Relaxed structures: YTaO4

In YTaO4, one Y atom in 4 was replaced by Rh or Ir. All runs used one cell of 24 atoms, in which the atoms and the lattice relaxed.

YTaO4 (P2/c), relaxed in r2SCAN+D3(BJ)+SOC:
{"group": "P2/c", "cell": {"a": 5.103, "b": 5.43, "c": 5.293, "beta": 96.45}, "sites": [["O", "4g", 0.2516, 0.082, 0.0986], ["O", "4g", 0.2675, 0.4379, 0.4908], ["Ta", "2f", 0.5, 0.3042, 0.25], ["Y", "2e", 0, 0.2346, 0.75]]}

Rh substituting for Y in YTaO4 (P2/c), 1 in 4, relaxed in HSE06:
24
Lattice="4.5294 0 5.3408 -4.9662 5.6871 -0.1382 -4.9662 -5.6871 -0.1382" pbc="T T T"
O -3.504 -2.384 0.129
O -3.523 3.469 0.178
O -8.788 0.614 0.331
O -3.813 0.743 0.318
Y -5.096 -1.126 1.021
Ta -2.595 -3.895 1.228
Ta -2.595 1.87 1.228
Y -0.094 -1.126 1.436
O -6.334 0.614 1.849
O -1.377 0.743 2.139
O -1.686 -2.384 2.328
O -1.667 3.469 2.278
O -3.847 2.411 2.654
O -3.826 -3.493 2.851
O -4.044 -0.643 2.962
O 0.954 -0.59 3.322
Ta -2.916 -1.861 3.807
Y -5.297 1.154 3.761
Rh -0.33 0.864 3.899
Ta -2.71 3.826 3.853
O -1.614 -0.59 4.476
O 3.383 -0.643 4.836
O -1.8 2.194 4.808
O -1.78 -3.276 5.005

Rh substituting for Y in YTaO4 (P2/c), 1 in 4, relaxed in PBEsol:
24
Lattice="4.53 0 5.3281 -4.961 5.6626 -0.1429 -4.961 -5.6626 -0.1429" pbc="T T T"
O -3.496 -2.39 0.118
O -3.536 3.452 0.175
O -8.79 0.59 0.322
O -3.806 0.738 0.298
Y -5.09 -1.132 0.985
Ta -2.591 -3.895 1.222
Ta -2.591 1.86 1.222
Y -0.092 -1.132 1.458
O -6.314 0.59 1.835
O -1.376 0.738 2.146
O -1.686 -2.39 2.326
O -1.646 3.452 2.268
O -3.858 2.425 2.63
O -3.83 -3.494 2.849
O -4.048 -0.625 2.925
O 0.977 -0.567 3.321
Y -5.287 1.16 3.743
Ta -2.925 -1.844 3.79
Ta -2.688 3.819 3.839
Rh -0.326 0.864 3.886
O -1.629 -0.567 4.45
O 3.396 -0.625 4.847
O -1.783 2.169 4.78
O -1.755 -3.237 4.998

Rh substituting for Y in YTaO4 (P2/c), 1 in 4, relaxed in r2SCAN:
24
Lattice="4.5386 0 5.338 -4.9865 5.6741 -0.1294 -4.9865 -5.6741 -0.1294" pbc="T T T"
O -3.523 -2.392 0.116
O -3.545 3.454 0.169
O -8.825 0.596 0.347
O -3.822 0.726 0.326
Y -5.12 -1.149 1.03
Ta -2.608 -3.899 1.234
Ta -2.608 1.858 1.234
Y -0.096 -1.149 1.439
O -6.364 0.596 1.863
O -1.394 0.726 2.143
O -1.671 3.454 2.3
O -1.693 -2.392 2.353
O -3.877 2.423 2.642
O -3.854 -3.477 2.847
O -4.063 -0.621 2.966
O 0.961 -0.577 3.317
Ta -2.94 -1.843 3.815
Y -5.325 1.178 3.774
Rh -0.339 0.87 3.903
Ta -2.724 3.831 3.862
O -1.638 -0.577 4.49
O 3.386 -0.621 4.841
O -1.81 2.198 4.83
O -1.786 -3.251 5.036

Rh substituting for Y in YTaO4 (P2/c), 1 in 4, relaxed in r2SCAN+D3(BJ)+SOC:
24
Lattice="4.5266 0 5.3162 -4.9816 5.6414 -0.1219 -4.9816 -5.6414 -0.1219" pbc="T T T"
O -3.525 -2.388 0.108
O -3.544 3.427 0.163
O -3.82 0.711 0.331
O -8.814 0.579 0.354
Y -5.117 -1.159 1.04
Ta -2.607 -3.884 1.235
Ta -2.607 1.841 1.235
Y -0.098 -1.159 1.43
O -6.364 0.579 1.872
O -1.395 0.711 2.138
O -1.67 3.427 2.306
O -1.689 -2.388 2.361
O -3.883 2.419 2.628
O -3.861 -3.447 2.833
O -4.058 -0.6 2.959
O 0.955 -0.564 3.299
Ta -2.942 -1.824 3.809
Y -5.326 1.187 3.771
Rh -0.344 0.871 3.893
Ta -2.728 3.817 3.855
O -1.643 -0.564 4.486
O 3.37 -0.6 4.826
O -1.808 2.194 4.83
O -1.787 -3.222 5.036

Ir substituting for Y in YTaO4 (P2/c), 1 in 4, relaxed in HSE06:
24
Lattice="4.5551 0 5.3646 -4.9626 5.7206 -0.1651 -4.9626 -5.7206 -0.1651" pbc="T T T"
O -3.478 -2.387 0.133
O -3.529 3.501 0.188
O -8.785 0.638 0.298
O -3.79 0.772 0.295
Y -5.078 -1.094 0.963
Ta -2.583 -3.909 1.217
Ta -2.583 1.901 1.217
Y -0.088 -1.094 1.472
O -6.307 0.638 1.806
O -1.376 0.772 2.14
O -1.638 3.501 2.247
O -1.688 -2.387 2.301
O -3.819 2.419 2.663
O -3.805 -3.542 2.863
O -4.042 -0.676 2.934
O 1.013 -0.602 3.347
Y -5.268 1.134 3.735
Ta -2.912 -1.882 3.795
Ta -2.662 3.838 3.84
Ir -0.306 0.858 3.9
O -1.624 -0.602 4.452
O -1.769 2.179 4.771
O 3.431 -0.676 4.866
O -1.755 -3.301 4.971

Ir substituting for Y in YTaO4 (P2/c), 1 in 4, relaxed in PBEsol:
24
Lattice="4.5582 0 5.353 -4.9584 5.6983 -0.1712 -4.9584 -5.6983 -0.1712" pbc="T T T"
O -3.469 -2.392 0.125
O -3.542 3.487 0.188
O -8.79 0.618 0.29
O -3.782 0.774 0.266
Y -5.072 -1.095 0.922
Ta -2.579 -3.907 1.21
Ta -2.579 1.896 1.21
Y -0.087 -1.095 1.498
O -6.285 0.618 1.787
O -1.377 0.774 2.153
O -1.617 3.487 2.232
O -1.69 -2.392 2.294
O -3.83 2.434 2.642
O -3.806 -3.549 2.863
O -4.05 -0.665 2.895
O 1.041 -0.578 3.353
Y -5.259 1.134 3.715
Ta -2.922 -1.87 3.777
Ta -2.637 3.829 3.825
Ir -0.3 0.85 3.886
O -1.641 -0.578 4.419
O -1.752 2.149 4.739
O 3.45 -0.665 4.878
O -1.729 -3.265 4.96

Ir substituting for Y in YTaO4 (P2/c), 1 in 4, relaxed in r2SCAN:
24
Lattice="4.5652 0 5.3633 -4.9822 5.7086 -0.1577 -4.9822 -5.7086 -0.1577" pbc="T T T"
O -3.494 -2.394 0.125
O -3.549 3.488 0.179
O -8.822 0.622 0.314
O -3.799 0.76 0.297
Y -5.104 -1.116 0.967
Ta -2.595 -3.913 1.223
Ta -2.595 1.891 1.223
Y -0.087 -1.116 1.478
O -6.334 0.622 1.816
O -1.392 0.76 2.148
O -1.697 -2.394 2.32
O -1.642 3.488 2.266
O -3.85 2.433 2.65
O -3.828 -3.532 2.865
O -4.063 -0.658 2.935
O 1.023 -0.586 3.347
Y -5.295 1.155 3.746
Ta -2.935 -1.867 3.801
Ta -2.673 3.841 3.85
Ir -0.313 0.86 3.904
O -1.648 -0.586 4.461
O -1.78 2.176 4.786
O 3.437 -0.658 4.873
O -1.758 -3.275 5

Ir substituting for Y in YTaO4 (P2/c), 1 in 4, relaxed in r2SCAN+D3(BJ)+SOC:
24
Lattice="4.5531 0 5.3424 -4.9787 5.6782 -0.1489 -4.9787 -5.6782 -0.1489" pbc="T T T"
O -3.499 -2.388 0.119
O -3.548 3.462 0.173
O -8.813 0.607 0.323
O -3.799 0.744 0.308
Y -5.104 -1.128 0.982
Ta -2.596 -3.898 1.224
Ta -2.596 1.875 1.224
Y -0.087 -1.128 1.466
O -6.336 0.607 1.827
O -1.392 0.744 2.14
O -1.693 -2.388 2.329
O -1.643 3.462 2.275
O -3.856 2.429 2.639
O -3.834 -3.503 2.852
O -4.06 -0.638 2.933
O 1.015 -0.576 3.328
Y -5.298 1.164 3.746
Ta -2.937 -1.85 3.795
Ta -2.68 3.829 3.846
Ir -0.319 0.864 3.895
O -1.653 -0.576 4.462
O -1.783 2.175 4.79
O 3.422 -0.638 4.857
O -1.761 -3.249 5.002
